Relaxed structures: HfPd2Cu

The crystal structure of HfPd2Cu was changed from I4/mmm to Pmmn or P4/mmm. The composition was held, and the atoms and the lattice relaxed within each structure's symmetry.

HfPd2Cu (I4/mmm), relaxed in PBEsol (VASP):
{"group": "I4/mmm", "cell": {"a": 3.932, "c": 7.725}, "sites": [["Cu", "2b", 0, 0, 0.5], ["Hf", "2a", 0, 0, 0], ["Pd", "4d", 0, 0.5, 0.25]]}

HfPd2Cu (I4/mmm), relaxed in BEEF-vdW (VASP):
{"group": "I4/mmm", "cell": {"a": 4.016, "c": 7.873}, "sites": [["Cu", "2b", 0, 0, 0.5], ["Hf", "2a", 0, 0, 0], ["Pd", "4d", 0, 0.5, 0.25]]}

HfPd2Cu (Pmmn), relaxed in PBEsol (VASP):
{"group": "Pmmn", "origin": 2, "cell": {"a": 4.533, "b": 5.513, "c": 4.79}, "sites": [["Cu", "2b", 0.25, 0.75, 0.1863], ["Hf", "2a", 0.25, 0.25, 0.1589], ["Pd", "4e", 0.25, 0.5, 0.6746]]}

HfPd2Cu (Pmmn), relaxed in BEEF-vdW (VASP):
{"group": "Pmmn", "origin": 2, "cell": {"a": 4.632, "b": 5.641, "c": 4.878}, "sites": [["Cu", "2b", 0.25, 0.75, 0.1849], ["Hf", "2a", 0.25, 0.25, 0.1604], ["Pd", "4e", 0.25, 0.5003, 0.6771]]}

HfPd2Cu (P4/mmm), relaxed in PBEsol (VASP):
{"group": "P4/mmm", "cell": {"a": 3.322, "c": 5.54}, "sites": [["Cu", "1b", 0, 0, 0.5], ["Hf", "1a", 0, 0, 0], ["Pd", "2h", 0.5, 0.5, 0.2609]]}

HfPd2Cu (P4/mmm), relaxed in BEEF-vdW (VASP):
{"group": "P4/mmm", "cell": {"a": 3.389, "c": 5.672}, "sites": [["Cu", "1b", 0, 0, 0.5], ["Hf", "1a", 0, 0, 0], ["Pd", "2h", 0.5, 0.5, 0.2587]]}
